Relaxed structures: V3Mo4

In V3Mo4, one Mo atom in 16 (next to 2 Mo and 6 V) was replaced by Cr, Fe or Re. All runs used one cell of 28 atoms, in which the atoms and the lattice relaxed.

Cr substituting for Mo (next to 2 Mo and 6 V) in V3Mo4 (R-3), 1 in 16, relaxed in r2SCAN:
{"group": "R-3", "cell": {"a": 11.469, "c": 10.589}, "sites": [["Cr", "3a", 0, 0, 0], ["Mo", "3b", 0, 0, 0.5], ["Mo", "6c", 0, 0, 0.2464], ["Mo", "18f", 0.0477, 0.8096, 0.165], ["Mo", "18f", 0.0478, 0.8084, 0.6665], ["V", "18f", 0.0479, 0.8088, 0.417], ["V", "18f", 0.048, 0.811, 0.9182]]}

Cr substituting for Mo (next to 2 Mo and 6 V) in V3Mo4 (R-3), 1 in 16, relaxed in PBEsol:
{"group": "R-3", "cell": {"a": 11.39, "c": 10.52}, "sites": [["Cr", "3a", 0, 0, 0], ["Mo", "3b", 0, 0, 0.5], ["Mo", "6c", 0, 0, 0.2465], ["Mo", "18f", 0.0477, 0.8094, 0.165], ["Mo", "18f", 0.0478, 0.8084, 0.6664], ["V", "18f", 0.0479, 0.8089, 0.4169], ["V", "18f", 0.048, 0.8109, 0.9181]]}

Cr substituting for Mo (next to 2 Mo and 6 V) in V3Mo4 (R-3), 1 in 16, relaxed in HSE06:
{"group": "R-3", "cell": {"a": 11.404, "c": 10.541}, "sites": [["Cr", "3a", 0, 0, 0], ["Mo", "3b", 0, 0, 0.5], ["Mo", "6c", 0, 0, 0.246], ["Mo", "18f", 0.0478, 0.8084, 0.6666], ["Mo", "18f", 0.0479, 0.8094, 0.1652], ["V", "18f", 0.0477, 0.8087, 0.417], ["V", "18f", 0.0479, 0.8116, 0.9184]]}

Fe substituting for Mo (next to 2 Mo and 6 V) in V3Mo4 (R-3), 1 in 16, relaxed in r2SCAN:
{"group": "R-3", "cell": {"a": 11.449, "c": 10.601}, "sites": [["Fe", "3a", 0, 0, 0], ["Mo", "3b", 0, 0, 0.5], ["Mo", "6c", 0, 0, 0.2472], ["Mo", "18f", 0.0477, 0.8104, 0.1646], ["Mo", "18f", 0.0478, 0.8081, 0.6667], ["V", "18f", 0.0473, 0.808, 0.4166], ["V", "18f", 0.0483, 0.8114, 0.9179]]}

Fe substituting for Mo (next to 2 Mo and 6 V) in V3Mo4 (R-3), 1 in 16, relaxed in PBEsol:
{"group": "R-3", "cell": {"a": 11.372, "c": 10.529}, "sites": [["Fe", "3a", 0, 0, 0], ["Mo", "3b", 0, 0, 0.5], ["Mo", "6c", 0, 0, 0.2473], ["Mo", "18f", 0.0477, 0.8104, 0.1645], ["Mo", "18f", 0.0478, 0.808, 0.6666], ["V", "18f", 0.0473, 0.8081, 0.4165], ["V", "18f", 0.0484, 0.8112, 0.9176]]}

Fe substituting for Mo (next to 2 Mo and 6 V) in V3Mo4 (R-3), 1 in 16, relaxed in HSE06:
{"group": "R-3", "cell": {"a": 11.389, "c": 10.554}, "sites": [["Fe", "3a", 0, 0, 0], ["Mo", "3b", 0, 0, 0.5], ["Mo", "6c", 0, 0, 0.2471], ["Mo", "18f", 0.0478, 0.8079, 0.6668], ["Mo", "18f", 0.048, 0.8105, 0.1648], ["V", "18f", 0.0471, 0.8078, 0.4166], ["V", "18f", 0.0483, 0.8121, 0.9181]]}

Re substituting for Mo (next to 2 Mo and 6 V) in V3Mo4 (R-3), 1 in 16, relaxed in r2SCAN:
{"group": "R-3", "cell": {"a": 11.482, "c": 10.646}, "sites": [["Mo", "3b", 0, 0, 0.5], ["Mo", "6c", 0, 0, 0.2498], ["Mo", "18f", 0.0478, 0.8084, 0.6661], ["Mo", "18f", 0.0479, 0.8091, 0.1657], ["Re", "3a", 0, 0, 0], ["V", "18f", 0.0479, 0.8086, 0.4172], ["V", "18f", 0.0481, 0.8098, 0.9175]]}

Re substituting for Mo (next to 2 Mo and 6 V) in V3Mo4 (R-3), 1 in 16, relaxed in PBEsol:
{"group": "R-3", "cell": {"a": 11.402, "c": 10.582}, "sites": [["Mo", "3b", 0, 0, 0.5], ["Mo", "6c", 0, 0, 0.2499], ["Mo", "18f", 0.0478, 0.8083, 0.6661], ["Mo", "18f", 0.0479, 0.809, 0.1656], ["Re", "3a", 0, 0, 0], ["V", "18f", 0.0479, 0.8087, 0.4171], ["V", "18f", 0.0482, 0.8098, 0.9173]]}

Re substituting for Mo (next to 2 Mo and 6 V) in V3Mo4 (R-3), 1 in 16, relaxed in HSE06:
{"group": "R-3", "cell": {"a": 11.423, "c": 10.592}, "sites": [["Mo", "3b", 0, 0, 0.5], ["Mo", "6c", 0, 0, 0.2499], ["Mo", "18f", 0.0478, 0.8083, 0.6661], ["Mo", "18f", 0.048, 0.8091, 0.1656], ["Re", "3a", 0, 0, 0], ["V", "18f", 0.0478, 0.8085, 0.4172], ["V", "18f", 0.0481, 0.8099, 0.9175]]}
